Relaxed structures: GdPt3

Films of GdPt3 with (111) faces were cut to different thicknesses. Each has the bulk's composition, and bare surfaces. The in-plane lattice was held at the bulk's, and all atoms relaxed.

The (111) surface of GdPt3 (Pm-3m), 4.7 Å film, spin-polarized, relaxed in PBEsol:
8
Lattice="5.7707 0 0 -2.8854 4.9976 0 0 0 15.3557" pbc="T T F"
Gd 2.885 1.666 6.225
Pt 0 1.747 6.631
Pt -1.373 4.124 6.631
Pt 1.373 4.124 6.631
Pt 1.513 0.873 8.725
Pt 4.258 0.873 8.725
Pt 2.885 3.251 8.725
Gd 0 3.332 9.13

The (111) surface of GdPt3 (Pm-3m), 7.1 Å film, spin-polarized, relaxed in PBEsol:
12
Lattice="5.7707 0 0 -2.8854 4.9976 0 0 0 17.7115" pbc="T T F"
Gd 2.885 1.666 6.339
Pt 0 1.68 6.563
Pt -1.431 4.158 6.563
Pt 1.431 4.158 6.563
Pt 1.443 0.833 8.856
Pt 4.328 0.833 8.856
Gd 0 3.332 8.856
Pt 2.885 3.332 8.856
Pt -1.431 2.506 11.149
Pt 1.431 2.506 11.149
Pt 0 4.984 11.149
Gd 0 0 11.373

The (111) surface of GdPt3 (Pm-3m), 9.4 Å film, spin-polarized, relaxed in PBEsol:
16
Lattice="5.7707 0 0 -2.8854 4.9976 0 0 0 20.0672" pbc="T T F"
Gd 2.885 1.666 6.303
Pt 0 1.687 6.585
Pt -1.424 4.154 6.585
Pt 1.424 4.154 6.585
Pt 1.472 0.85 8.831
Pt 4.299 0.85 8.831
Pt 2.885 3.298 8.831
Gd 0 3.332 8.899
Gd 0 0 11.168
Pt 2.885 0.034 11.236
Pt 1.472 2.482 11.236
Pt 4.299 2.482 11.236
Pt 0 1.644 13.482
Pt -1.461 4.175 13.482
Pt 1.461 4.175 13.482
Gd 2.885 1.666 13.764

The (111) surface of GdPt3 (Pm-3m), 11.8 Å film, spin-polarized, relaxed in PBEsol:
20
Lattice="5.7707 0 0 -2.8854 4.9976 0 0 0 22.4229" pbc="T T F"
Gd 2.885 1.666 6.327
Pt 0 1.673 6.578
Pt -1.436 4.161 6.578
Pt 1.436 4.161 6.578
Pt 1.463 0.845 8.848
Pt 4.307 0.845 8.848
Pt 2.885 3.308 8.848
Gd 0 3.332 8.866
Gd 0 0 11.211
Pt 2.885 0 11.211
Pt -1.443 2.499 11.211
Pt 1.443 2.499 11.211
Pt 0 1.69 13.575
Gd 2.885 1.666 13.557
Pt -1.422 4.153 13.575
Pt 1.422 4.153 13.575
Pt 1.449 0.837 15.845
Pt 4.322 0.837 15.845
Pt 2.885 3.325 15.845
Gd 0 3.332 16.096
